Relaxed structures: TiMoCo6

The Ti and Mo atoms of TiMoCo6 were arranged in different patterns on the sites that they share. All patterns used one cell of 16 atoms with 4 of these sites, and the atoms and the lattice relaxed.

TiMoCo6 (I4/mmm), relaxed in r2SCAN (VASP):
{"group": "I4/mmm", "cell": {"a": 5.011, "c": 7.097}, "sites": [["Co", "4c", 0, 0.5, 0], ["Co", "8f", 0.25, 0.25, 0.25], ["Mo", "2a", 0, 0, 0], ["Ti", "2b", 0, 0, 0.5]]}

TiMoCo6 (I4/mmm), relaxed in PBEsol (VASP):
{"group": "I4/mmm", "cell": {"a": 4.987, "c": 7.066}, "sites": [["Co", "4c", 0, 0.5, 0], ["Co", "8f", 0.25, 0.25, 0.25], ["Mo", "2a", 0, 0, 0], ["Ti", "2b", 0, 0, 0.5]]}

TiMoCo6 (P4/mmm), P4/mmm order with 67% unlike pairs, relaxed in r2SCAN (VASP):
{"group": "P4/mmm", "cell": {"a": 5.009, "c": 3.553}, "sites": [["Co", "2f", 0, 0.5, 0], ["Co", "4k", 0.2518, 0.2518, 0.5], ["Mo", "1c", 0.5, 0.5, 0], ["Ti", "1a", 0, 0, 0]]}

TiMoCo6 (P4/mmm), P4/mmm order with 67% unlike pairs, relaxed in PBEsol (VASP):
{"group": "P4/mmm", "cell": {"a": 4.983, "c": 3.54}, "sites": [["Co", "2f", 0, 0.5, 0], ["Co", "4k", 0.2516, 0.2516, 0.5], ["Mo", "1c", 0.5, 0.5, 0], ["Ti", "1a", 0, 0, 0]]}

TiMoCo6 (P4/mmm), P4/mmm order with 33% unlike pairs, relaxed in r2SCAN (VASP):
{"group": "P4/mmm", "cell": {"a": 3.546, "c": 7.098}, "sites": [["Co", "1c", 0.5, 0.5, 0], ["Co", "1d", 0.5, 0.5, 0.5], ["Co", "4i", 0, 0.5, 0.2469], ["Mo", "1a", 0, 0, 0], ["Ti", "1b", 0, 0, 0.5]]}

TiMoCo6 (P4/mmm), P4/mmm order with 33% unlike pairs, relaxed in PBEsol (VASP):
{"group": "P4/mmm", "cell": {"a": 3.528, "c": 7.067}, "sites": [["Co", "1c", 0.5, 0.5, 0], ["Co", "1d", 0.5, 0.5, 0.5], ["Co", "4i", 0, 0.5, 0.2472], ["Mo", "1a", 0, 0, 0], ["Ti", "1b", 0, 0, 0.5]]}
